Relaxed structures: HgGaCl4

In HgGaCl4, every Cl atom was replaced by F, Br or I. Each began in the structure of HgGaCl4, and the atoms and the lattice relaxed within its symmetry.

HgGaCl4 (P-1), relaxed in r2SCAN+D3(BJ) (our DFT code):
{"group": "P-1", "cell": {"a": 6.382, "b": 6.433, "c": 9.307, "alpha": 83.35, "beta": 74.37, "gamma": 61.83}, "sites": [["Cl", "2i", 0.1124, 0.8262, 0.6691], ["Cl", "2i", 0.2511, 0.4647, 0.3321], ["Cl", "2i", 0.3275, 0.8325, 0.9943], ["Cl", "2i", 0.4149, 0.17, 0.6765], ["Ga", "2i", 0.3839, 0.8517, 0.7525], ["Hg", "2i", 0.0645, 0.4882, 0.1206]]}

HgGaCl4 (P-1), relaxed in rVV10 (our DFT code):
{"group": "P-1", "cell": {"a": 6.37, "b": 6.422, "c": 9.298, "alpha": 83.59, "beta": 73.93, "gamma": 62.42}, "sites": [["Cl", "2i", 0.0984, 0.8383, 0.6672], ["Cl", "2i", 0.2539, 0.4714, 0.3399], ["Cl", "2i", 0.3275, 0.8331, 0.9953], ["Cl", "2i", 0.4244, 0.1727, 0.6737], ["Ga", "2i", 0.3827, 0.8529, 0.749], ["Hg", "2i", 0.0647, 0.4911, 0.1232]]}

HgGaCl4 (P-1), relaxed in vdW-DF3-opt1 (Quantum ESPRESSO):
{"group": "P-1", "cell": {"a": 6.297, "b": 6.344, "c": 9.204, "alpha": 83.39, "beta": 74.1, "gamma": 62.01}, "sites": [["Cl", "2i", 0.1003, 0.8357, 0.6672], ["Cl", "2i", 0.2509, 0.4719, 0.3369], ["Cl", "2i", 0.3274, 0.8338, 0.9964], ["Cl", "2i", 0.422, 0.1743, 0.6734], ["Ga", "2i", 0.3818, 0.8538, 0.7507], ["Hg", "2i", 0.066, 0.4901, 0.1218]]}

HgGaCl4 (P-1), relaxed in r2SCAN+D3(BJ)+SOC (our DFT code):
{"group": "P-1", "cell": {"a": 6.384, "b": 6.437, "c": 9.286, "alpha": 83.35, "beta": 74.48, "gamma": 61.77}, "sites": [["Cl", "2i", 0.1142, 0.8247, 0.6685], ["Cl", "2i", 0.2502, 0.4641, 0.3311], ["Cl", "2i", 0.327, 0.8328, 0.9953], ["Cl", "2i", 0.4144, 0.1701, 0.6767], ["Ga", "2i", 0.3834, 0.8523, 0.7533], ["Hg", "2i", 0.0646, 0.4881, 0.1204]]}

HgGaCl4 (P-1), relaxed in HSE06+D3(BJ) (our DFT code):
{"group": "P-1", "cell": {"a": 6.368, "b": 6.442, "c": 9.228, "alpha": 83.62, "beta": 74.54, "gamma": 62.12}, "sites": [["Cl", "2i", 0.1121, 0.8267, 0.6673], ["Cl", "2i", 0.2528, 0.4626, 0.3327], ["Cl", "2i", 0.3277, 0.832, 0.9954], ["Cl", "2i", 0.416, 0.1693, 0.6774], ["Ga", "2i", 0.3833, 0.8525, 0.7522], ["Hg", "2i", 0.0651, 0.487, 0.1217]]}

HgGaCl4 (P-1), relaxed in LDA (CP2K):
{"group": "P-1", "cell": {"a": 6.152, "b": 6.255, "c": 9.088, "alpha": 82.74, "beta": 73.19, "gamma": 61.94}, "sites": [["Cl", "2i", 0.0929, 0.8358, 0.6681], ["Cl", "2i", 0.2493, 0.4792, 0.3394], ["Cl", "2i", 0.3269, 0.8308, 0.9988], ["Cl", "2i", 0.422, 0.173, 0.6707], ["Ga", "2i", 0.3813, 0.8485, 0.7516], ["Hg", "2i", 0.0545, 0.4978, 0.126]]}

HgGaF4 (P-1), unstable to distortion according to a learned potential, relaxed in rVV10 (our DFT code):
{"group": "P-1", "cell": {"a": 3.899, "b": 6.171, "c": 8.15, "alpha": 72.49, "beta": 76.95, "gamma": 72.57}, "sites": [["F", "2i", 0.0319, 0.8189, 0.6206], ["F", "2i", 0.2209, 0.9392, 0.1219], ["F", "2i", 0.2991, 0.5422, 0.3504], ["F", "2i", 0.3697, 0.1348, 0.6431], ["Ga", "2i", 0.124, 0.8475, 0.3733], ["Hg", "2i", 0.2712, 0.3664, 0.921]]}

HgGaF4 (P-1), unstable to distortion according to a learned potential, relaxed in r2SCAN+D3(BJ)+SOC (our DFT code):
{"group": "P-1", "cell": {"a": 3.818, "b": 6.131, "c": 7.99, "alpha": 73.68, "beta": 76.69, "gamma": 72.79}, "sites": [["F", "2i", 0.0268, 0.8264, 0.6209], ["F", "2i", 0.2291, 0.9293, 0.1229], ["F", "2i", 0.3006, 0.5439, 0.3494], ["F", "2i", 0.3672, 0.1386, 0.641], ["Ga", "2i", 0.1276, 0.844, 0.3753], ["Hg", "2i", 0.2741, 0.3621, 0.9283]]}

HgGaF4 (P-1), unstable to distortion according to a learned potential, relaxed in HSE06+D3(BJ) (our DFT code):
{"group": "P-1", "cell": {"a": 3.827, "b": 6.186, "c": 8.146, "alpha": 97.98, "beta": 103.51, "gamma": 107.95}, "sites": [["F", "2i", 0.004, 0.8639, 0.6404], ["F", "2i", 0.3452, 0.5519, 0.6542], ["F", "2i", 0.3552, 0.8255, 0.3843], ["F", "2i", 0.3598, 0.0646, 0.1269], ["Ga", "2i", 0.4961, 0.8501, 0.6266], ["Hg", "2i", 0.1943, 0.6359, 0.9232]]}

HgGaBr4 (P-1), relaxed in r2SCAN+D3(BJ) (our DFT code):
{"group": "P-1", "cell": {"a": 6.69, "b": 6.773, "c": 9.791, "alpha": 83.18, "beta": 75.08, "gamma": 61.22}, "sites": [["Br", "2i", 0.1102, 0.824, 0.6696], ["Br", "2i", 0.242, 0.4744, 0.3298], ["Br", "2i", 0.3281, 0.8304, 0.0028], ["Br", "2i", 0.4164, 0.1732, 0.679], ["Ga", "2i", 0.3853, 0.8496, 0.7587], ["Hg", "2i", 0.0557, 0.495, 0.1175]]}

HgGaBr4 (P-1), relaxed in rVV10 (our DFT code):
{"group": "P-1", "cell": {"a": 6.674, "b": 6.756, "c": 9.796, "alpha": 83.19, "beta": 74.55, "gamma": 61.77}, "sites": [["Br", "2i", 0.0949, 0.8361, 0.6674], ["Br", "2i", 0.2438, 0.482, 0.3384], ["Br", "2i", 0.328, 0.8304, 0.0047], ["Br", "2i", 0.4255, 0.1774, 0.6755], ["Ga", "2i", 0.384, 0.8502, 0.7556], ["Hg", "2i", 0.0542, 0.4992, 0.1204]]}

HgGaBr4 (P-1), relaxed in r2SCAN+D3(BJ)+SOC (our DFT code):
{"group": "P-1", "cell": {"a": 6.694, "b": 6.777, "c": 9.77, "alpha": 83.22, "beta": 75.21, "gamma": 61.17}, "sites": [["Br", "2i", 0.1118, 0.8229, 0.669], ["Br", "2i", 0.241, 0.4738, 0.329], ["Br", "2i", 0.3277, 0.8308, 0.0038], ["Br", "2i", 0.4158, 0.1736, 0.6791], ["Ga", "2i", 0.3849, 0.8503, 0.7594], ["Hg", "2i", 0.0556, 0.4949, 0.1173]]}

HgGaBr4 (P-1), relaxed in HSE06+D3(BJ) (our DFT code):
{"group": "P-1", "cell": {"a": 6.632, "b": 6.71, "c": 9.678, "alpha": 83.29, "beta": 75.08, "gamma": 61.36}, "sites": [["Br", "2i", 0.1065, 0.8283, 0.6674], ["Br", "2i", 0.2415, 0.4767, 0.332], ["Br", "2i", 0.3282, 0.831, 0.0039], ["Br", "2i", 0.4202, 0.1748, 0.6776], ["Ga", "2i", 0.3856, 0.8501, 0.7576], ["Hg", "2i", 0.0536, 0.4947, 0.1196]]}

HgGaI4 (P-1), relaxed in rVV10 (our DFT code):
{"group": "P-1", "cell": {"a": 7.185, "b": 7.26, "c": 10.489, "alpha": 83.31, "beta": 75.51, "gamma": 61.1}, "sites": [["Ga", "2i", 0.387, 0.8494, 0.7603], ["Hg", "2i", 0.0464, 0.5052, 0.1153], ["I", "2i", 0.0967, 0.83, 0.6667], ["I", "2i", 0.2314, 0.4895, 0.3346], ["I", "2i", 0.3271, 0.8308, 0.0129], ["I", "2i", 0.4231, 0.1849, 0.6762]]}

HgGaI4 (P-1), relaxed in vdW-DF3-opt1 (Quantum ESPRESSO):
{"group": "P-1", "cell": {"a": 7.105, "b": 7.182, "c": 10.369, "alpha": 83.3, "beta": 75.65, "gamma": 60.79}, "sites": [["Ga", "2i", 0.3875, 0.8489, 0.7619], ["Hg", "2i", 0.0447, 0.5037, 0.1151], ["I", "2i", 0.1007, 0.8253, 0.6676], ["I", "2i", 0.229, 0.489, 0.3315], ["I", "2i", 0.3274, 0.831, 0.0133], ["I", "2i", 0.4197, 0.1845, 0.6766]]}

HgGaI4 (P-1), relaxed in r2SCAN+D3(BJ)+SOC (our DFT code):
{"group": "P-1", "cell": {"a": 7.249, "b": 7.326, "c": 10.466, "alpha": 83.66, "beta": 76.25, "gamma": 60.44}, "sites": [["Ga", "2i", 0.3882, 0.8502, 0.7638], ["Hg", "2i", 0.0471, 0.5004, 0.1124], ["I", "2i", 0.1158, 0.8174, 0.6675], ["I", "2i", 0.2287, 0.4813, 0.3244], ["I", "2i", 0.3269, 0.8327, 0.0116], ["I", "2i", 0.4149, 0.179, 0.6802]]}

HgGaI4 (P-1), relaxed in HSE06+D3(BJ) (our DFT code):
{"group": "P-1", "cell": {"a": 7.089, "b": 7.139, "c": 10.295, "alpha": 83.42, "beta": 75.82, "gamma": 60.6}, "sites": [["Ga", "2i", 0.3907, 0.8477, 0.7615], ["Hg", "2i", 0.0389, 0.502, 0.117], ["I", "2i", 0.1057, 0.8253, 0.6665], ["I", "2i", 0.2269, 0.4894, 0.3299], ["I", "2i", 0.3273, 0.8329, 0.0124], ["I", "2i", 0.4228, 0.1817, 0.676]]}

HgGaI4 (P-1), relaxed in LDA (SIESTA):
{"group": "P-1", "cell": {"a": 6.852, "b": 6.978, "c": 10.224, "alpha": 82.6, "beta": 74.42, "gamma": 61.24}, "sites": [["Ga", "2i", 0.3833, 0.8456, 0.7595], ["Hg", "2i", 0.0518, 0.513, 0.1119], ["I", "2i", 0.0791, 0.8301, 0.6709], ["I", "2i", 0.2301, 0.4978, 0.3376], ["I", "2i", 0.3285, 0.8262, 0.0153], ["I", "2i", 0.4172, 0.1919, 0.676]]}

HgGaBr4 (P-1), held on the lattice of HgGaCl4, relaxed in r2SCAN+D3(BJ) (our DFT code):
{"group": "P-1", "cell": {"a": 6.382, "b": 6.435, "c": 9.31, "alpha": 83.33, "beta": 74.34, "gamma": 61.81}, "sites": [["Br", "2i", 0.0835, 0.8428, 0.6643], ["Br", "2i", 0.2412, 0.4929, 0.3443], ["Br", "2i", 0.3282, 0.8342, 0.0069], ["Br", "2i", 0.4316, 0.1814, 0.6692], ["Ga", "2i", 0.3851, 0.8491, 0.7507], ["Hg", "2i", 0.0611, 0.4992, 0.1198]]}

HgGaBr4 (P-1), held on the lattice of HgGaCl4, relaxed in rVV10 (our DFT code):
{"group": "P-1", "cell": {"a": 6.37, "b": 6.422, "c": 9.298, "alpha": 83.59, "beta": 73.93, "gamma": 62.42}, "sites": [["Br", "2i", 0.0689, 0.8516, 0.6639], ["Br", "2i", 0.2437, 0.4964, 0.3524], ["Br", "2i", 0.3285, 0.8352, 0.0099], ["Br", "2i", 0.4353, 0.1862, 0.6677], ["Ga", "2i", 0.3817, 0.85, 0.7487], ["Hg", "2i", 0.0664, 0.5016, 0.1201]]}

HgGaBr4 (P-1), held on the lattice of HgGaCl4, relaxed in r2SCAN+D3(BJ)+SOC (our DFT code):
{"group": "P-1", "cell": {"a": 6.385, "b": 6.438, "c": 9.287, "alpha": 83.33, "beta": 74.45, "gamma": 61.76}, "sites": [["Br", "2i", 0.085, 0.8419, 0.6638], ["Br", "2i", 0.2403, 0.4926, 0.3437], ["Br", "2i", 0.3279, 0.8342, 0.008], ["Br", "2i", 0.4315, 0.1816, 0.6692], ["Ga", "2i", 0.385, 0.8496, 0.7515], ["Hg", "2i", 0.0597, 0.4994, 0.1202]]}

HgGaBr4 (P-1), held on the lattice of HgGaCl4, relaxed in HSE06+D3(BJ) (our DFT code):
{"group": "P-1", "cell": {"a": 6.371, "b": 6.444, "c": 9.229, "alpha": 83.59, "beta": 74.5, "gamma": 62.1}, "sites": [["Br", "2i", 0.0825, 0.8427, 0.6635], ["Br", "2i", 0.2436, 0.4908, 0.345], ["Br", "2i", 0.3284, 0.833, 0.0085], ["Br", "2i", 0.4306, 0.1812, 0.6698], ["Ga", "2i", 0.384, 0.8496, 0.7509], ["Hg", "2i", 0.0606, 0.498, 0.1214]]}
